Relaxed structures: CuTa2O6

In CuTa2O6, one Ta atom in 8 was replaced by Sn or W. All runs used one cell of 36 atoms, in which the atoms and the lattice relaxed.

CuTa2O6 (Immm), spin-polarized, relaxed in r2SCAN+D3(BJ)-ATM:
{"group": "Immm", "cell": {"a": 7.44, "b": 7.535, "c": 7.551}, "sites": [["Cu", "2a", 0, 0, 0], ["Cu", "2c", 0, 0, 0.5], ["O", "8l", 0, 0.3046, 0.2055], ["O", "8m", 0.192, 0, 0.1774], ["O", "8n", 0.1867, 0.184, 0.5], ["Ta", "8k", 0.25, 0.25, 0.25]]}

Sn substituting for Ta in CuTa2O6 (Immm), 1 in 8, spin-polarized, relaxed in r2SCAN:
36
Lattice="-7.4369 -0.0193 0.0018 -0.0196 -7.5368 0.0204 -0.0019 -0.0204 7.6031" pbc="T T T"
Cu -0.024 -7.525 0.033
O -6.034 -0.071 1.331
O -1.453 -0.027 1.335
O -0.062 -5.266 1.534
O -0.009 -2.312 1.568
Sn -5.593 -5.672 1.917
Ta -1.874 -5.663 1.917
Ta -5.583 -1.904 1.907
Ta -1.865 -1.894 1.906
O -3.721 -1.476 2.245
O -3.686 -6.059 2.299
O -2.276 -3.762 2.478
O -5.132 -3.736 2.484
O -1.373 -6.203 3.83
Cu -3.725 -3.8 3.8
O -6.085 -1.388 3.82
O -1.367 -1.372 3.813
Cu -7.434 -0.029 3.805
O -6.12 -6.233 3.873
O -5.171 -3.793 5.146
O -2.286 -3.787 5.151
O -3.728 -6.077 5.358
O -3.724 -1.506 5.359
Ta -5.594 -5.682 5.719
Ta -1.875 -5.673 5.718
Ta -5.584 -1.914 5.709
Ta -1.866 -1.904 5.708
O -0.023 -5.268 6.078
O -0.007 -2.303 6.057
O -5.996 -0.035 6.272
O -1.445 -0.021 6.265
O -5.068 -5.132 7.565
O -2.378 -5.142 7.606
Cu -3.734 -3.799 7.612
O -5.083 -2.44 7.598
O -2.364 -2.436 7.603

Sn substituting for Ta in CuTa2O6 (Immm), 1 in 8, spin-polarized, relaxed in PBEsol:
36
Lattice="-7.4251 -0.0234 -0.0008 -0.0237 -7.5374 0.0208 0.0008 -0.0208 7.5821" pbc="T T T"
Cu -0.032 -7.528 0.027
Cu -3.726 -3.778 0.009
O -6.043 -0.079 1.31
O -1.441 -0.028 1.317
O -0.066 -5.245 1.535
O -0.008 -2.332 1.573
Sn -5.586 -5.676 1.911
Ta -1.874 -5.664 1.911
Ta -5.575 -1.907 1.9
Ta -1.862 -1.895 1.901
O -3.716 -1.459 2.228
O -3.681 -6.083 2.287
O -2.283 -3.763 2.485
O -5.106 -3.735 2.49
O -1.381 -6.206 3.818
Cu -3.715 -3.8 3.794
O -6.069 -1.393 3.807
O -1.372 -1.374 3.801
Cu -7.423 -0.037 3.791
O -6.109 -6.241 3.864
O -5.15 -3.797 5.119
O -2.293 -3.789 5.126
O -3.722 -6.097 5.35
O -3.717 -1.49 5.351
Ta -5.586 -5.686 5.702
Ta -1.873 -5.675 5.702
Ta -5.574 -1.917 5.691
Ta -1.862 -1.906 5.692
O -0.006 -2.321 6.032
O -0.024 -5.252 6.054
O -5.999 -0.038 6.264
O -1.431 -0.023 6.257
O -5.063 -5.131 7.54
O -2.366 -5.143 7.586
O -5.08 -2.442 7.575
O -2.351 -2.438 7.582

Sn substituting for Ta in CuTa2O6 (Immm), 1 in 8, spin-polarized, relaxed in r2SCAN+D3(BJ)-ATM:
36
Lattice="-7.425 -0.019 0.0013 -0.0193 -7.5236 0.0206 -0.0013 -0.0205 7.5893" pbc="T T T"
Cu -0.024 -7.511 0.033
O -6.025 -0.07 1.327
O -1.45 -0.026 1.331
O -0.061 -5.252 1.528
O -0.008 -2.313 1.561
Sn -5.584 -5.662 1.914
Ta -1.871 -5.653 1.913
Ta -5.574 -1.9 1.903
Ta -1.861 -1.891 1.903
O -3.715 -1.468 2.244
O -3.681 -6.053 2.298
O -2.273 -3.755 2.475
O -5.122 -3.731 2.48
O -1.369 -6.192 3.823
Cu -3.719 -3.794 3.793
O -6.076 -1.386 3.813
O -1.363 -1.37 3.806
Cu -7.422 -0.029 3.798
O -6.111 -6.221 3.865
O -5.161 -3.787 5.135
O -2.283 -3.781 5.14
O -3.721 -6.072 5.346
O -3.717 -1.498 5.346
Ta -5.584 -5.672 5.708
Ta -1.872 -5.663 5.708
Ta -5.575 -1.911 5.698
Ta -1.862 -1.901 5.697
O -0.007 -2.304 6.049
O -0.022 -5.254 6.07
O -5.988 -0.034 6.261
O -1.441 -0.022 6.255
O -5.058 -5.124 7.552
O -2.375 -5.134 7.593
Cu -3.727 -3.792 7.598
O -5.073 -2.435 7.584
O -2.361 -2.432 7.589

W substituting for Ta in CuTa2O6 (Immm), 1 in 8, spin-polarized, relaxed in r2SCAN:
36
Lattice="-7.4601 0.0066 -0.0037 0.0067 -7.5365 -0.0077 0.0038 0.0078 7.5505" pbc="T T T"
O -5.15 -5.18 0.039
O -2.313 -5.167 0.006
O -5.132 -2.365 0.004
O -2.321 -2.359 0.002
O -1.436 -7.519 1.348
O -5.988 -7.483 1.359
O -7.452 -2.263 1.542
O -7.404 -5.251 1.578
W -5.589 -5.645 1.879
Ta -1.859 -5.649 1.881
Ta -5.592 -1.877 1.883
Ta -1.862 -1.881 1.885
O -3.774 -6.04 2.18
O -3.733 -1.491 2.224
O -5.191 -3.808 2.399
O -2.282 -3.778 2.414
O -6.028 -6.111 3.719
O -1.405 -6.131 3.756
Cu -3.723 -3.743 3.776
O -6.053 -1.389 3.762
O -1.403 -1.402 3.768
Cu -0.002 -0.003 3.783
O -5.17 -3.765 5.123
O -2.277 -3.764 5.129
O -3.728 -6.048 5.339
O -3.728 -1.475 5.328
Ta -5.587 -5.642 5.654
Ta -1.857 -5.645 5.656
Ta -5.591 -1.873 5.658
Ta -1.861 -1.877 5.66
O -7.446 -5.235 5.97
O -7.453 -2.271 5.988
O -6.004 -7.518 6.185
O -1.437 -7.525 6.184
Cu -3.719 -3.75 7.537
Cu 0.002 -0.01 7.544

W substituting for Ta in CuTa2O6 (Immm), 1 in 8, spin-polarized, relaxed in PBEsol:
36
Lattice="-7.4442 0.0058 -0.0038 0.0059 -7.5201 -0.0075 0.0039 0.0075 7.5405" pbc="T T T"
O -5.138 -5.162 0.038
O -2.313 -5.148 0.006
O -5.118 -2.37 0.003
O -2.32 -2.363 0.002
O -5.978 -7.468 1.348
O -1.432 -7.504 1.335
O -7.437 -2.277 1.542
O -7.39 -5.228 1.578
W -5.578 -5.634 1.877
Ta -1.856 -5.637 1.879
Ta -5.581 -1.874 1.88
Ta -1.859 -1.877 1.882
O -3.765 -6.039 2.175
O -3.725 -1.471 2.219
O -5.177 -3.8 2.406
O -2.28 -3.77 2.422
O -6.018 -6.106 3.715
O -1.399 -6.126 3.751
Cu -3.715 -3.734 3.769
O -6.043 -1.378 3.757
O -1.397 -1.39 3.763
Cu -0.001 -0.003 3.779
O -5.157 -3.757 5.103
O -2.276 -3.756 5.109
O -3.72 -6.052 5.334
O -3.72 -1.456 5.323
Ta -5.576 -5.63 5.647
Ta -1.854 -5.633 5.649
Ta -5.579 -1.87 5.651
Ta -1.857 -1.873 5.653
O -7.431 -5.208 5.96
O -7.437 -2.284 5.978
O -5.995 -7.503 6.191
O -1.432 -7.51 6.188
Cu -3.712 -3.743 7.526
Cu 0.002 -0.012 7.536

W substituting for Ta in CuTa2O6 (Immm), 1 in 8, spin-polarized, relaxed in r2SCAN+D3(BJ)-ATM:
36
Lattice="-7.4477 0.0066 -0.0032 0.0067 -7.5229 -0.0077 0.0033 0.0077 7.5381" pbc="T T T"
O -5.139 -5.171 0.039
O -2.312 -5.157 0.006
O -5.121 -2.361 0.004
O -2.321 -2.355 0.002
O -1.433 -7.506 1.344
O -5.979 -7.47 1.356
O -7.44 -2.265 1.536
O -7.392 -5.236 1.573
W -5.58 -5.635 1.876
Ta -1.856 -5.639 1.878
Ta -5.583 -1.874 1.88
Ta -1.859 -1.877 1.882
O -3.768 -6.035 2.18
O -3.727 -1.482 2.224
O -5.18 -3.801 2.397
O -2.28 -3.771 2.412
O -6.021 -6.1 3.713
O -1.4 -6.12 3.75
Cu -3.717 -3.735 3.769
O -6.046 -1.386 3.756
O -1.398 -1.399 3.762
Cu -0.002 -0.003 3.777
O -5.161 -3.758 5.113
O -2.275 -3.758 5.118
O -3.723 -6.043 5.326
O -3.722 -1.467 5.316
Ta -5.578 -5.631 5.645
Ta -1.854 -5.635 5.647
Ta -5.582 -1.87 5.649
Ta -1.858 -1.873 5.651
O -7.434 -5.22 5.965
O -7.441 -2.273 5.982
O -5.996 -7.504 6.177
O -1.434 -7.512 6.176
Cu -3.714 -3.744 7.524
Cu 0.002 -0.011 7.533
